Relaxed structures: In2O3

In In2O3, one In atom in 16 (site 2 of 2) was replaced by Zn, Cd or Sn. All runs used one cell of 40 atoms, in which the atoms and the lattice relaxed.

Zn substituting for In (site 2 of 2) in In2O3 (Ia-3), 1 in 16, spin-polarized, relaxed in PBE (VASP):
{"group": "R-3", "cell": {"a": 14.509, "c": 8.9}, "sites": [["In", "9d", 0, 0.5, 0.5], ["In", "18f", 0.0125, 0.7758, 0.5211], ["In", "18f", 0.0719, 0.1772, 0.1461], ["O", "18f", 0.0011, 0.2724, 0.2367], ["O", "18f", 0.0099, 0.4821, 0.2548], ["O", "18f", 0.0637, 0.1647, 0.8933], ["O", "18f", 0.0725, 0.9225, 0.3836], ["Zn", "3b", 0, 0, 0.5]]}

Cd substituting for In (site 2 of 2) in In2O3 (Ia-3), 1 in 16, spin-polarized, relaxed in PBE (VASP):
{"group": "R-3", "cell": {"a": 14.602, "c": 8.923}, "sites": [["Cd", "3a", 0, 0, 0], ["In", "9e", 0, 0.5, 0], ["In", "18f", 0.0108, 0.7718, 0.0227], ["In", "18f", 0.0724, 0.1782, 0.6434], ["O", "18f", 0.0006, 0.7279, 0.2659], ["O", "18f", 0.0093, 0.4827, 0.7565], ["O", "18f", 0.0637, 0.1637, 0.3917], ["O", "18f", 0.0768, 0.9157, 0.8814]]}

Sn substituting for In (site 2 of 2) in In2O3 (Ia-3), 1 in 16, relaxed in PBE (VASP):
{"group": "R-3", "cell": {"a": 14.572, "c": 8.961}, "sites": [["In", "9e", 0, 0.5, 0], ["In", "18f", 0.0121, 0.7724, 0.0222], ["In", "18f", 0.0715, 0.1772, 0.6437], ["O", "18f", 0.001, 0.2711, 0.7373], ["O", "18f", 0.0108, 0.4831, 0.7532], ["O", "18f", 0.0634, 0.1649, 0.3926], ["O", "18f", 0.0706, 0.9234, 0.8836], ["Sn", "3a", 0, 0, 0]]}
